Relaxed structures: CuHfNS

In CuHfNS, every Hf atom was replaced by Ti or Sn. Each began in the structure of CuHfNS, and the atoms and the lattice relaxed within its symmetry.

CuHfNS (R-3m), relaxed in r2SCAN (VASP):
{"group": "R-3m", "cell": {"a": 3.626, "c": 29.356}, "sites": [["Cu", "6c", 0, 0, 0.1909], ["Hf", "6c", 0, 0, 0.3768], ["N", "6c", 0, 0, 0.3042], ["S", "6c", 0, 0, 0.1081]]}

CuHfNS (R-3m), relaxed in PBEsol (VASP):
{"group": "R-3m", "cell": {"a": 3.608, "c": 29.04}, "sites": [["Cu", "6c", 0, 0, 0.1913], ["Hf", "6c", 0, 0, 0.3772], ["N", "6c", 0, 0, 0.3039], ["S", "6c", 0, 0, 0.1084]]}

CuTiNS (R-3m), relaxed in PBEsol (VASP):
{"group": "R-3m", "cell": {"a": 3.469, "c": 28.737}, "sites": [["Cu", "6c", 0, 0, 0.1919], ["N", "6c", 0, 0, 0.3044], ["S", "6c", 0, 0, 0.1047], ["Ti", "6c", 0, 0, 0.3731]]}

CuSnNS (R-3m), unstable to distortion according to a learned potential, relaxed in PBEsol (VASP):
{"group": "R-3m", "cell": {"a": 3.628, "c": 31.127}, "sites": [["Cu", "6c", 0, 0, 0.1894], ["N", "6c", 0, 0, 0.3044], ["S", "6c", 0, 0, 0.1135], ["Sn", "6c", 0, 0, 0.378]]}

CuTiNS (R-3m), held on the lattice of CuHfNS, relaxed in r2SCAN (VASP):
{"group": "R-3m", "cell": {"a": 3.626, "c": 29.356}, "sites": [["Cu", "6c", 0, 0, 0.1928], ["N", "6c", 0, 0, 0.3053], ["S", "6c", 0, 0, 0.1063], ["Ti", "6c", 0, 0, 0.3715]]}

CuTiNS (R-3m), held on the lattice of CuHfNS, relaxed in PBEsol (VASP):
{"group": "R-3m", "cell": {"a": 3.608, "c": 29.04}, "sites": [["Cu", "6c", 0, 0, 0.1928], ["N", "6c", 0, 0, 0.3048], ["S", "6c", 0, 0, 0.1065], ["Ti", "6c", 0, 0, 0.3713]]}
